Computed properties of Ag5In3Bi4 (Pmm2)

Ag5In3Bi4 was modelled from Ag5In3Sb4 (Pmm2; itself made from Ag3In by substitution) by replacing Sb by Bi.

How was it computed?
Structure relaxed by PBEsol in the program VASP. Relaxed separately: the machine-learned potential PET-OMat-S.

Computing times, on virtual CPUs of a shared server
Method | k-points | One run
PBEsol (VASP) | 7×7×2 | 3.5 min on 4 CPUs
r2SCAN (VASP) | 7×7×2 | 5.1 min on 12 CPUs
PET-OMat-S | n/a | under 1 s on 1 CPU
One run is the wall time to compute the 12-atom cell from scratch, at fixed geometry with those k-points, plus any analysis of its bands, orbitals and charges, which differs between methods.

A machine-learned potential finds that this structure, once disturbed, distorts and gains at least 29 meV per atom. The density of states is a broadened average over interpolated bands, and can be 20% or more from the value at the Fermi level itself.

Where are the atoms?
The crystal is orthorhombic (Pmm2). Its primitive cell in extended XYZ format, in Å:
12
Lattice="-4.2706 0 0 0 -4.2777 0 0 0 15.7115" pbc="T T T"
Ag -2.135 -2.139 15.472
Ag -2.135 0 1.713
Ag -2.135 0 7.947
Ag 0 -2.139 13.464
Ag -2.135 0 13.5
In 0 0 15.41
In 0 0 4.568
In 0 0 10.562
Bi 0 -2.139 2.207
Bi 0 -2.139 8.096
Bi -2.135 -2.139 5.676
Bi -2.135 -2.139 11.366

What does the calculation predict?
Formation energy (eV/atom): PBEsol gives 0.081, PET-OMat-S gives 0.081
Volume per atom (Å³): PBEsol gives 23.92, PET-OMat-S gives 25.72
Density of states within 0.4 eV of E_F (states/eV per atom): PBEsol gives 0.39

It has no band gap in PBEsol.

What is known of its stability?
At 0 K, PET-OMat-S finds a vibration that is very soft or unstable. In PBEsol it is unstable against its elements.